Relaxed structures: CsZnTlF4

A uniaxial stress strained CsZnTlF4 along [001]. Positive strain is tensile. The atoms and the rest of the lattice relaxed, so that the only stress is the imposed one.

CsZnTlF4 (I4mm), relaxed in LDA (our DFT code):
{"group": "I4mm", "cell": {"a": 4.086, "c": 14.049}, "sites": [["Cs", "2a", 0, 0, 0.9969], ["F", "2a", 0, 0, 0.1997], ["F", "2a", 0, 0, 0.477], ["F", "4b", 0, 0.5, 0.3344], ["Tl", "2a", 0, 0, 0.7051], ["Zn", "2a", 0, 0, 0.3391]]}

CsZnTlF4 (I4mm), relaxed in r2SCAN+SOC (our DFT code):
{"group": "I4mm", "cell": {"a": 4.177, "c": 14.63}, "sites": [["Cs", "2a", 0, 0, 0.998], ["F", "2a", 0, 0, 0.2029], ["F", "2a", 0, 0, 0.4713], ["F", "4b", 0, 0.5, 0.3338], ["Tl", "2a", 0, 0, 0.7091], ["Zn", "2a", 0, 0, 0.3379]]}

CsZnTlF4 (I4mm), relaxed in optB88-vdW (SIESTA):
{"group": "I4mm", "cell": {"a": 4.22, "c": 14.349}, "sites": [["Cs", "2a", 0, 0, 0.9945], ["F", "2a", 0, 0, 0.1988], ["F", "2a", 0, 0, 0.4796], ["F", "4b", 0, 0.5, 0.3357], ["Tl", "2a", 0, 0, 0.7027], ["Zn", "2a", 0, 0, 0.3398]]}

CsZnTlF4 (I4mm), +1% uniaxial strain along [001], relaxed in r2SCAN (our DFT code):
{"group": "I4mm", "cell": {"a": 4.171, "c": 14.766}, "sites": [["Cs", "2a", 0, 0, 0.9977], ["F", "2a", 0, 0, 0.2036], ["F", "2a", 0, 0, 0.4702], ["F", "4b", 0, 0.5, 0.3339], ["Tl", "2a", 0, 0, 0.7095], ["Zn", "2a", 0, 0, 0.3378]]}

CsZnTlF4 (I4mm), +1% uniaxial strain along [001], relaxed in PBEsol (VASP):
{"group": "I4mm", "cell": {"a": 4.17, "c": 14.549}, "sites": [["Cs", "2a", 0, 0, 0.9966], ["F", "2a", 0, 0, 0.201], ["F", "2a", 0, 0, 0.4735], ["F", "4b", 0, 0.5, 0.3342], ["Tl", "2a", 0, 0, 0.709], ["Zn", "2a", 0, 0, 0.3381]]}

CsZnTlF4 (I4mm), +1% uniaxial strain along [001], relaxed in r2SCAN+SOC (our DFT code):
{"group": "I4mm", "cell": {"a": 4.169, "c": 14.776}, "sites": [["Cs", "2a", 0, 0, 0.9981], ["F", "2a", 0, 0, 0.2036], ["F", "2a", 0, 0, 0.47], ["F", "4b", 0, 0.5, 0.3337], ["Tl", "2a", 0, 0, 0.7099], ["Zn", "2a", 0, 0, 0.3377]]}

CsZnTlF4 (I4mm), +1% uniaxial strain along [001], relaxed in optB88-vdW (SIESTA):
{"group": "I4mm", "cell": {"a": 4.212, "c": 14.492}, "sites": [["Cs", "2a", 0, 0, 0.9947], ["F", "2a", 0, 0, 0.1994], ["F", "2a", 0, 0, 0.4783], ["F", "4b", 0, 0.5, 0.3356], ["Tl", "2a", 0, 0, 0.7034], ["Zn", "2a", 0, 0, 0.3396]]}

CsZnTlF4 (I4mm), +2% uniaxial strain along [001], relaxed in r2SCAN (our DFT code):
{"group": "I4mm", "cell": {"a": 4.163, "c": 14.912}, "sites": [["Cs", "2a", 0, 0, 0.9977], ["F", "2a", 0, 0, 0.2043], ["F", "2a", 0, 0, 0.469], ["F", "4b", 0, 0.5, 0.3339], ["Tl", "2a", 0, 0, 0.7103], ["Zn", "2a", 0, 0, 0.3376]]}

CsZnTlF4 (I4mm), +2% uniaxial strain along [001], relaxed in PBEsol (VASP):
{"group": "I4mm", "cell": {"a": 4.162, "c": 14.693}, "sites": [["Cs", "2a", 0, 0, 0.9967], ["F", "2a", 0, 0, 0.2017], ["F", "2a", 0, 0, 0.4722], ["F", "4b", 0, 0.5, 0.3342], ["Tl", "2a", 0, 0, 0.7098], ["Zn", "2a", 0, 0, 0.3379]]}

CsZnTlF4 (I4mm), +2% uniaxial strain along [001], relaxed in r2SCAN+SOC (our DFT code):
{"group": "I4mm", "cell": {"a": 4.161, "c": 14.923}, "sites": [["Cs", "2a", 0, 0, 0.998], ["F", "2a", 0, 0, 0.2044], ["F", "2a", 0, 0, 0.4688], ["F", "4b", 0, 0.5, 0.3337], ["Tl", "2a", 0, 0, 0.7107], ["Zn", "2a", 0, 0, 0.3375]]}

CsZnTlF4 (I4mm), +2% uniaxial strain along [001], relaxed in optB88-vdW (SIESTA):
{"group": "I4mm", "cell": {"a": 4.204, "c": 14.635}, "sites": [["Cs", "2a", 0, 0, 0.995], ["F", "2a", 0, 0, 0.2001], ["F", "2a", 0, 0, 0.477], ["F", "4b", 0, 0.5, 0.3355], ["Tl", "2a", 0, 0, 0.7044], ["Zn", "2a", 0, 0, 0.3393]]}

CsZnTlF4 (I4mm), +3% uniaxial strain along [001], relaxed in r2SCAN (our DFT code):
{"group": "I4mm", "cell": {"a": 4.156, "c": 15.058}, "sites": [["Cs", "2a", 0, 0, 0.9974], ["F", "2a", 0, 0, 0.2051], ["F", "2a", 0, 0, 0.4679], ["F", "4b", 0, 0.5, 0.3338], ["Tl", "2a", 0, 0, 0.7111], ["Zn", "2a", 0, 0, 0.3375]]}

CsZnTlF4 (I4mm), +3% uniaxial strain along [001], relaxed in PBEsol (VASP):
{"group": "I4mm", "cell": {"a": 4.155, "c": 14.837}, "sites": [["Cs", "2a", 0, 0, 0.9966], ["F", "2a", 0, 0, 0.2024], ["F", "2a", 0, 0, 0.471], ["F", "4b", 0, 0.5, 0.3341], ["Tl", "2a", 0, 0, 0.7107], ["Zn", "2a", 0, 0, 0.3377]]}

CsZnTlF4 (I4mm), +3% uniaxial strain along [001], relaxed in LDA (our DFT code):
{"group": "I4mm", "cell": {"a": 4.061, "c": 14.473}, "sites": [["Cs", "2a", 0, 0, 0.9978], ["F", "2a", 0, 0, 0.2016], ["F", "2a", 0, 0, 0.4729], ["F", "4b", 0, 0.5, 0.3342], ["Tl", "2a", 0, 0, 0.7078], ["Zn", "2a", 0, 0, 0.3383]]}

CsZnTlF4 (I4mm), +3% uniaxial strain along [001], relaxed in r2SCAN+SOC (our DFT code):
{"group": "I4mm", "cell": {"a": 4.154, "c": 15.069}, "sites": [["Cs", "2a", 0, 0, 0.9978], ["F", "2a", 0, 0, 0.2051], ["F", "2a", 0, 0, 0.4676], ["F", "4b", 0, 0.5, 0.3336], ["Tl", "2a", 0, 0, 0.7115], ["Zn", "2a", 0, 0, 0.3374]]}

CsZnTlF4 (I4mm), +3% uniaxial strain along [001], relaxed in optB88-vdW (SIESTA):
{"group": "I4mm", "cell": {"a": 4.197, "c": 14.779}, "sites": [["Cs", "2a", 0, 0, 0.9952], ["F", "2a", 0, 0, 0.2008], ["F", "2a", 0, 0, 0.4757], ["F", "4b", 0, 0.5, 0.3354], ["Tl", "2a", 0, 0, 0.7053], ["Zn", "2a", 0, 0, 0.3391]]}

CsZnTlF4 (I4mm), +3% uniaxial strain along [001], other dimensions held, relaxed in r2SCAN (our DFT code):
{"group": "I4mm", "cell": {"a": 4.179, "c": 15.058}, "sites": [["Cs", "2a", 0, 0, 0.9967], ["F", "2a", 0, 0, 0.2055], ["F", "2a", 0, 0, 0.4674], ["F", "4b", 0, 0.5, 0.3339], ["Tl", "2a", 0, 0, 0.7122], ["Zn", "2a", 0, 0, 0.3373]]}

CsZnTlF4 (I4mm), +3% uniaxial strain along [001], other dimensions held, relaxed in PBEsol (VASP):
{"group": "I4mm", "cell": {"a": 4.178, "c": 14.837}, "sites": [["Cs", "2a", 0, 0, 0.996], ["F", "2a", 0, 0, 0.2028], ["F", "2a", 0, 0, 0.4704], ["F", "4b", 0, 0.5, 0.3341], ["Tl", "2a", 0, 0, 0.7118], ["Zn", "2a", 0, 0, 0.3374]]}

CsZnTlF4 (I4mm), +3% uniaxial strain along [001], other dimensions held, relaxed in r2SCAN+SOC (our DFT code):
{"group": "I4mm", "cell": {"a": 4.177, "c": 15.069}, "sites": [["Cs", "2a", 0, 0, 0.9971], ["F", "2a", 0, 0, 0.2055], ["F", "2a", 0, 0, 0.4671], ["F", "4b", 0, 0.5, 0.3336], ["Tl", "2a", 0, 0, 0.7125], ["Zn", "2a", 0, 0, 0.3372]]}

CsZnTlF4 (I4mm), +3% uniaxial strain along [001], other dimensions held, relaxed in optB88-vdW (SIESTA):
{"group": "I4mm", "cell": {"a": 4.221, "c": 14.779}, "sites": [["Cs", "2a", 0, 0, 0.9946], ["F", "2a", 0, 0, 0.201], ["F", "2a", 0, 0, 0.4751], ["F", "4b", 0, 0.5, 0.3353], ["Tl", "2a", 0, 0, 0.7063], ["Zn", "2a", 0, 0, 0.339]]}
